Relaxed structures: Ga3AlAs4

One point defect at a time was put into Ga3AlAs4: Ga vacancy (site 1 of 2); As vacancy (next to 2 Al and 2 Ga); Ga interstitial. The perfect cell has 32 atoms. Its lattice was held, and the atoms relaxed.

A neutral Ga vacancy (site 1 of 2) in Ga3AlAs4 (Amm2), 32-atom cell, relaxed in PBEsol (GPAW):
31
Lattice="-8.0541 0 0 4.0271 -8.0468 0 0 0 11.361" pbc="T T T"
As 0 -8.019 1.381
As -4.027 -4.015 1.403
As 0 -4.047 1.38
As 0 -0.012 1.412
Ga -4.027 -6.032 2.835
Ga 0 -6.03 2.843
Ga -4.027 -1.986 2.837
Ga 0 -2.05 2.845
As -2.015 -6.042 4.273
As 2.015 -6.042 4.273
As -6.038 -2.009 4.291
As -2.016 -2.009 4.291
Al -2.073 -8.033 5.749
Al 2.073 -8.033 5.749
Ga -5.977 -4.042 5.744
Ga -2.077 -4.042 5.744
As 0 -4.018 7.101
As -4.027 -0.009 7.096
As -4.027 -7.832 7.243
As -4.027 -4.248 7.263
Ga -4.027 -2.072 8.506
Ga 0 -1.935 8.497
Ga 0 -6.039 8.591
As -2.197 -6.028 9.776
As 2.197 -6.028 9.776
As -6.043 -2.016 9.942
As -2.011 -2.016 9.942
Ga -2.028 -7.979 11.292
Ga 2.028 -7.979 11.292
Al -2.024 -4.082 11.306
Al 2.024 -4.082 11.306

A neutral As vacancy (next to 2 Al and 2 Ga) in Ga3AlAs4 (Amm2), 32-atom cell, spin-polarized, relaxed in PBEsol (GPAW):
{"group": "Cmm2", "cell": {"a": 8.054, "b": 16.094, "c": 11.361}, "sites": [["Al", "4c", 0.25, 0.25, 0.9966], ["Al", "4d", 0.2346, 0, 0.5154], ["As", "2a", 0, 0, 0.1239], ["As", "2b", 0, 0.5, 0.1251], ["As", "2b", 0, 0.5, 0.6282], ["As", "4e", 0, 0.2477, 0.6255], ["As", "4e", 0, 0.253, 0.1252], ["As", "8f", 0.2411, 0.1237, 0.8695], ["As", "8f", 0.245, 0.1223, 0.3809], ["Ga", "4c", 0.25, 0.25, 0.5009], ["Ga", "4d", 0.2497, 0.5, 0.9979], ["Ga", "4e", 0, 0.1088, 0.7267], ["Ga", "4e", 0, 0.1254, 0.2492], ["Ga", "4e", 0, 0.3737, 0.7547], ["Ga", "4e", 0, 0.3781, 0.2562]]}

A neutral Ga interstitial in Ga3AlAs4 (Amm2), 32-atom cell, relaxed in PBEsol (GPAW):
{"group": "Cmm2", "cell": {"a": 8.054, "b": 16.094, "c": 11.361}, "sites": [["Al", "2a", 0, 0, 0.482], ["Al", "2b", 0, 0.5, 0.4976], ["Al", "4e", 0, 0.243, 0.0074], ["As", "4c", 0.25, 0.25, 0.1263], ["As", "4c", 0.25, 0.25, 0.6228], ["As", "4d", 0.2372, 0, 0.6169], ["As", "4d", 0.2478, 0, 0.1273], ["As", "4e", 0, 0.1239, 0.8767], ["As", "4e", 0, 0.1279, 0.3705], ["As", "4e", 0, 0.3679, 0.8821], ["As", "4e", 0, 0.3756, 0.3758], ["Ga", "2a", 0, 0, 0.0019], ["Ga", "2b", 0, 0.5, 0.0075], ["Ga", "2b", 0, 0.5, 0.7505], ["Ga", "4e", 0, 0.2506, 0.4995], ["Ga", "8f", 0.245, 0.1276, 0.7498], ["Ga", "8f", 0.2476, 0.3745, 0.2502]]}
